Relaxed structures: ScNbInC

One point defect at a time was put into ScNbInC: C vacancy; In vacancy (next to 6 In and 6 Sc). The perfect cell has 32 atoms. Its lattice was held, and the atoms relaxed.

A neutral C vacancy in ScNbInC (P-6m2), 32-atom cell, relaxed in PBEsol (Quantum ESPRESSO):
{"group": "P3m1", "cell": {"a": 6.407, "c": 14.729}, "sites": [["C", "1a", 0, 0, 0.7396], ["C", "3d", 0.0009, 0.5005, 0.2595], ["C", "3d", 0.5, 0.0001, 0.74], ["In", "1b", "1/3", "2/3", 0.0006], ["In", "1c", "2/3", "1/3", 0.5006], ["In", "3d", 0.1663, 0.3326, 0.5], ["In", "3d", 0.3319, 0.166, 0.0002], ["Nb", "1b", "1/3", "2/3", 0.3375], ["Nb", "1b", "1/3", "2/3", 0.6625], ["Nb", "3d", 0.3337, 0.1668, 0.6622], ["Nb", "3d", 0.3442, 0.1721, 0.3389], ["Sc", "1c", "2/3", "1/3", 0.1731], ["Sc", "1c", "2/3", "1/3", 0.8262], ["Sc", "3d", 0.1665, 0.333, 0.826], ["Sc", "3d", 0.1706, 0.3412, 0.1729]]}

A neutral In vacancy (next to 6 In and 6 Sc) in ScNbInC (P-6m2), 32-atom cell, relaxed in PBEsol (Quantum ESPRESSO):
{"group": "P-6m2", "cell": {"a": 6.407, "c": 14.729}, "sites": [["C", "2i", "2/3", "1/3", 0.2598], ["C", "6n", 0.1663, 0.3325, 0.2587], ["In", "1d", "1/3", "2/3", 0.5], ["In", "3j", 0.0033, 0.5017, 0], ["In", "3k", 0.3326, 0.1663, 0.5], ["Nb", "2g", 0, 0, 0.3361], ["Nb", "6n", 0.0008, 0.5004, 0.3373], ["Sc", "2h", "1/3", "2/3", 0.1725], ["Sc", "6n", 0.3396, 0.1698, 0.1733]]}
